Relaxed structures: Li

Films of Li with (001) faces were cut to different thicknesses. Each has the bulk's composition, and bare surfaces. The in-plane lattice was held at the bulk's, and all atoms relaxed.

The (001) surface of Li (Fm-3m), 6.5 Å film, relaxed in PBEsol (GPAW):
3
Lattice="3.0648 0 0 0 3.0648 0 0 0 17.3113" pbc="T T F"
Li 1.532 1.532 6.496
Li 0 0 8.656
Li 1.532 1.532 10.815

The (001) surface of Li (Fm-3m), 10.8 Å film, relaxed in PBEsol (GPAW):
5
Lattice="3.0648 0 0 0 3.0648 0 0 0 21.6226" pbc="T T F"
Li 1.532 1.532 6.477
Li 0 0 8.612
Li 1.532 1.532 10.811
Li 0 0 13.011
Li 1.532 1.532 15.146

The (001) surface of Li (Fm-3m), 15.1 Å film, relaxed in PBEsol (GPAW):
7
Lattice="3.0648 0 0 0 3.0648 0 0 0 25.9338" pbc="T T F"
Li 1.532 1.532 6.488
Li 0 0 8.64
Li 1.532 1.532 10.816
Li 0 0 12.967
Li 1.532 1.532 15.118
Li 0 0 17.293
Li 1.532 1.532 19.446

The (001) surface of Li (Fm-3m), 19.4 Å film, relaxed in PBEsol (GPAW):
9
Lattice="3.0648 0 0 0 3.0648 0 0 0 30.2451" pbc="T T F"
Li 1.532 1.532 6.505
Li 0 0 8.645
Li 1.532 1.532 10.822
Li 0 0 12.991
Li 1.532 1.532 15.123
Li 0 0 17.254
Li 1.532 1.532 19.423
Li 0 0 21.6
Li 1.532 1.532 23.74
